Relaxed structures: WMoS4

Biaxial strain was applied to WMoS4 in the (0001) plane. Positive strain is tensile. The atoms and the rest of the lattice relaxed, so that the only stress is the imposed one.

WMoS4 (P-6m2), -3% biaxial strain in the (0001) plane, relaxed in PBE+D3(BJ) (VASP):
{"group": "P-6m2", "cell": {"a": 3.056, "c": 12.226}, "sites": [["Mo", "1b", 0, 0, 0.5], ["S", "2g", 0, 0, 0.1318], ["S", "2h", "1/3", "2/3", 0.3693], ["W", "1c", "1/3", "2/3", 0]]}

WMoS4 (P-6m2), -1.5% biaxial strain in the (0001) plane, relaxed in PBE+D3(BJ) (VASP):
{"group": "P-6m2", "cell": {"a": 3.104, "c": 12.163}, "sites": [["Mo", "1b", 0, 0, 0.5], ["S", "2g", 0, 0, 0.131], ["S", "2h", "1/3", "2/3", 0.3701], ["W", "1c", "1/3", "2/3", 0]]}

WMoS4 (P-6m2), +3% biaxial strain in the (0001) plane, relaxed in PBE+D3(BJ) (VASP):
{"group": "P-6m2", "cell": {"a": 3.245, "c": 11.986}, "sites": [["Mo", "1b", 0, 0, 0.5], ["S", "2g", 0, 0, 0.1288], ["S", "2h", "1/3", "2/3", 0.372], ["W", "1c", "1/3", "2/3", 0]]}

WMoS4 (P-6m2), +3% biaxial strain in the (0001) plane, other dimensions held, relaxed in PBE+D3(BJ) (VASP):
{"group": "P-6m2", "cell": {"a": 3.245, "c": 12.101}, "sites": [["Mo", "1b", 0, 0, 0.5], ["S", "2g", 0, 0, 0.1276], ["S", "2h", "1/3", "2/3", 0.3731], ["W", "1c", "1/3", "2/3", 0]]}
